Relaxed structures: Ti5Cr

Films of Ti5Cr with (100) faces were cut to different thicknesses. Each has the bulk's composition, and bare surfaces. The in-plane lattice was held at the bulk's, and all atoms relaxed.

The (100) surface of Ti5Cr (Cmmm), 4.5 Å film, relaxed in r2SCAN (VASP):
12
Lattice="13.9277 0 0 0 3.0808 0 0 0 15.237" pbc="T T F"
Ti 6.964 0 6.166
Ti 1.698 0 6.439
Ti 12.229 0 6.439
Ti 4.491 1.54 6.754
Ti 9.437 1.54 6.754
Cr 0 1.54 7.361
Cr 6.964 1.54 7.876
Ti 2.473 1.54 8.483
Ti 11.455 1.54 8.483
Ti 5.265 0 8.798
Ti 8.662 0 8.798
Ti 0 0 9.071

The (100) surface of Ti5Cr (Cmmm), 4.5 Å film, relaxed in PBEsol (VASP):
12
Lattice="13.7534 0 0 0 3.0418 0 0 0 15.237" pbc="T T F"
Ti 6.877 0 6.335
Ti 1.765 0 6.418
Ti 11.988 0 6.418
Ti 4.46 1.521 6.781
Ti 9.294 1.521 6.781
Cr 0 1.521 7.168
Cr 6.877 1.521 8.069
Ti 2.417 1.521 8.456
Ti 11.337 1.521 8.456
Ti 5.111 0 8.819
Ti 8.642 0 8.819
Ti 0 0 8.902

The (100) surface of Ti5Cr (Cmmm), 6.7 Å film, relaxed in r2SCAN (VASP):
18
Lattice="13.9277 0 0 0 3.0808 0 0 0 17.4739" pbc="T T F"
Ti 1.874 0 6.426
Ti 12.054 0 6.426
Ti 4.361 1.54 6.55
Ti 9.566 1.54 6.55
Cr 0 1.54 6.727
Ti 6.964 0 6.853
Ti 0 0 8.737
Ti 4.782 0 8.737
Ti 9.146 0 8.737
Ti 2.371 1.54 8.737
Cr 6.964 1.54 8.737
Ti 11.557 1.54 8.737
Ti 6.964 0 10.621
Cr 0 1.54 10.747
Ti 4.361 1.54 10.924
Ti 9.566 1.54 10.924
Ti 1.874 0 11.048
Ti 12.054 0 11.048

The (100) surface of Ti5Cr (Cmmm), 6.7 Å film, relaxed in PBEsol (VASP):
18
Lattice="13.7534 0 0 0 3.0418 0 0 0 17.4739" pbc="T T F"
Ti 1.877 0 6.459
Ti 11.877 0 6.459
Ti 4.336 1.521 6.595
Ti 9.417 1.521 6.595
Cr 0 1.521 6.743
Ti 6.877 0 6.85
Ti 0 0 8.737
Ti 4.717 0 8.737
Ti 9.037 0 8.737
Ti 2.326 1.521 8.737
Cr 6.877 1.521 8.737
Ti 11.428 1.521 8.737
Ti 6.877 0 10.624
Cr 0 1.521 10.731
Ti 4.336 1.521 10.879
Ti 9.417 1.521 10.879
Ti 1.877 0 11.015
Ti 11.877 0 11.015

The (100) surface of Ti5Cr (Cmmm), 8.9 Å film, relaxed in r2SCAN (VASP):
24
Lattice="13.9277 0 0 0 3.0808 0 0 0 19.7109" pbc="T T F"
Ti 1.711 0 6.366
Ti 12.216 0 6.366
Ti 4.153 1.54 6.461
Ti 9.775 1.54 6.461
Ti 6.964 0 6.63
Cr 0 1.54 7.168
Cr 6.964 1.54 8.43
Ti 4.859 0 8.537
Ti 9.068 0 8.537
Ti 2.38 1.54 8.688
Ti 11.548 1.54 8.688
Ti 0 0 9.109
Ti 6.964 0 10.602
Ti 4.584 1.54 11.022
Ti 9.344 1.54 11.022
Ti 2.104 0 11.174
Ti 11.823 0 11.174
Cr 0 1.54 11.281
Cr 6.964 1.54 12.543
Ti 0 0 13.081
Ti 5.253 0 13.345
Ti 8.675 0 13.345
Ti 2.811 1.54 13.25
Ti 11.117 1.54 13.25

The (100) surface of Ti5Cr (Cmmm), 8.9 Å film, relaxed in PBEsol (VASP):
24
Lattice="13.7534 0 0 0 3.0418 0 0 0 19.7109" pbc="T T F"
Ti 1.749 0 6.422
Ti 12.004 0 6.422
Ti 4.193 1.521 6.537
Ti 9.56 1.521 6.537
Ti 6.877 0 6.679
Cr 0 1.521 7.113
Cr 6.877 1.521 8.489
Ti 4.799 0 8.603
Ti 8.954 0 8.603
Ti 2.36 1.521 8.676
Ti 11.394 1.521 8.676
Ti 0 0 9.053
Ti 6.877 0 10.658
Ti 4.517 1.521 11.035
Ti 9.236 1.521 11.035
Ti 2.077 0 11.108
Ti 11.676 0 11.108
Cr 0 1.521 11.222
Cr 6.877 1.521 12.598
Ti 0 0 13.031
Ti 2.684 1.521 13.174
Ti 11.07 1.521 13.174
Ti 5.128 0 13.289
Ti 8.626 0 13.289
